In4Ga2SbP5 (C2/m)

In4Ga2SbP5 was derived from In2GaSb3 (Immm; itself made from InSb by substitution) by replacing 83.3% of the Sb by P in an ordered pattern.

Our DFT code relaxed the cell in r2SCAN, with our DFT code's soft PAW datasets, plane waves to 500 eV, Gaussian smearing of 0.1 eV. A copy was also relaxed with the hybrid HSE06 (our DFT code), PBEsol (our DFT code) and the machine-learned potential PET-OMat-S.

Computing times, on virtual CPUs of a shared AMD EPYC server
Method | k-points | One run
r2SCAN (our DFT code) | 5×5×5 | 73 s on 1 CPU
PBEsol (our DFT code) | 5×5×5 | 52 s on 1 CPU
r2SCAN+D4+SOC (our DFT code) | 5×5×5 | 2.9 min on 2 CPUs
rMS-RPBEl (VASP) | 5×5×5 | not given
HSE06 (our DFT code) | 5×5×5 | 61 s on 6 CPUs
PET-OMat-S | n/a | under 1 s on 1 CPU
One run is the wall time to compute the 12-atom cell from scratch, at fixed geometry with those k-points, plus any analysis of its bands, orbitals and charges, which differs between methods.

The formation energy's elemental references include orthorhombic P. HSE06 tends to make a metal's bands too wide and its moments too large, so a GGA is often nearer to measurement. The density of states is a broadened average over interpolated bands, and can be 20% or more from the value at the Fermi level itself.

{"space_group": "C2/m (No. 12)", "abc_angstrom": [6.684, 11.84, 6.664], "angles": [90, 110.26, 90], "sites": [["Ga", "4i", 0.2164, 0, 0.7546], ["In", "8j", 0.2351, 0.1818, 0.2395], ["P", "4h", 0, 0.1528, 0.5], ["P", "4g", 0, 0.3459, 0], ["P", "2a", 0, 0, 0], ["Sb", "2d", 0, 0.5, 0.5]]}

Method | Formation energy (eV/atom) | Volume per atom (Å³) | Bulk modulus (GPa) | Density of states within 0.4 eV of E_F (states/eV per atom)
r2SCAN | −0.026 | 20.61 | n/a | 0.41
HSE06 | 0.027 | 20.47 | n/a | 0.34
PBEsol | −0.002 | 20.13 | n/a | 0.44
PET-OMat-S | 0.045 | 21.03 | 64 | n/a

It has no band gap in r2SCAN. It has none in HSE06 either.

At 0 K, PET-OMat-S finds no imaginary vibration at the zone centre. Its r2SCAN energy of mixing from In2GaSb3 and In2GaP3 in the C2/m structure is +14 meV/atom.